Computed properties of Ti2VZn (P4/mmm)

The starting structure is a calculated one from the Alexandria database (agm001115828).

Method
The geometry is from r2SCAN (our DFT code, 500 eV cutoff) under symmetry constraints. Values from PBEsol (our DFT code) follow a separate relaxation.

Computing times, on virtual CPUs of a shared AMD EPYC server
Method | k-points | One run
r2SCAN (our DFT code) | 12×12×6 | 41 s on 1 CPU
PBEsol (our DFT code) | 12×12×6 | 27 s on 1 CPU
TM (VASP) | 12×12×6 | not given
rSCAN (GPAW) | 12×12×6 | not given
HSE06 (our DFT code) | 10×10×5 | 87 s on 2 CPUs
HISS+SOC (our DFT code) | 10×10×5 | 6.9 min on 8 CPUs
RPA@r2SCAN (VASP) | n/a | not given
PBEsol+DMFT (w2dynamics) | 18×18×8 | not given
One run is the wall time to compute the 4-atom cell from scratch, at fixed geometry with those k-points, plus any analysis of its bands, orbitals and charges, which differs between methods. The RPA's time for a cell covers about twenty starts of its program, on the primitive cell and several k-meshes, which count as one run. DMFT's k-points and times are for primitive cells, which can have fewer atoms, and one run covers its bands and all the iterations of its loop.

The plasma energy is the unscreened one, from the bands' slopes on the Fermi surface, which was sampled on a fine grid of its own, and not on the k-mesh. It is not the plasmon's energy, which is shifted by transitions between bands. Among metals that have been measured, Drude fits to optical data mostly come within 10% of such values for simple and noble metals. They are up to about 40% lower for transition metals and their compounds, and lower still for strongly correlated ones. The mean over directions is a root mean square, and can be far from the value in any one direction: here the values in the basal plane and along c differ by a factor of up to 1.5. The product ρλ of resistivity and mean free path follows from the Fermi surface alone, which was sampled on a fine grid of its own, and not on the k-mesh. It assumes one mean free path λ for all electrons, and gives neither ρ nor λ by itself. The smaller it is, the less resistivity a thin film's or wire's surfaces add. As a guide to real films it is rough: among metals that have been measured, fits to resistivity against thickness match it for some, and are larger for most, at times tenfold. The mean over directions is a harmonic one, and can be far from the value in any one direction: here the values in the basal plane and along c differ by a factor of up to 2.1.

Properties
Formation energy (eV/atom): r2SCAN gives −0.096, PBEsol gives −0.093
Volume per atom (Å³): r2SCAN gives 15.28, PBEsol gives 14.85
Drude plasma energy (mean over directions), in eV: r2SCAN gives 4.18, PBEsol gives 4.41
Resistivity times mean free path, ρλ (mean over directions), in 10⁻¹⁶ Ω m²: r2SCAN gives 8.68, PBEsol gives 7.82

It has no band gap in r2SCAN, and the states at the Fermi level are mainly Ti d and V d. It has none in HSE06 or HISS+SOC either. Dynamical mean-field theory (PBEsol+DMFT in w2dynamics; U = 3.7 eV and J = 0.57 eV on Ti d; U = 4.9 eV and J = 0.64 eV on V d) describes the paramagnet at 600 K. Such results depend on U and J. The paramagnet is a Fermi liquid. It has a mass enhancement of 1.4 and unscreened d moments of up to 0.8 μB.

Stability
At 0 K, PBEsol finds almost no stiffness against one strain, though PBEsol in the program GPAW finds no imaginary vibration at the zone centre. The RPA's numerical error is about 5 meV per atom in a crystal with a clear gap and 15 in one without, or at times three times that, so it doesn't resolve smaller differences. In RPA@r2SCAN (VASP), at the r2SCAN geometry, this crystal's formation energy from the elements is −0.068 eV/atom.

Structure
The crystal is tetragonal (P4/mmm). Its primitive cell in extended XYZ format, in Å:
4
Lattice="3.1236 0 0 0 3.1236 0 0 0 6.264" pbc="T T T"
Ti 0 0 1.486
Ti 0 0 4.778
V 1.562 1.562 0
Zn 1.562 1.562 3.132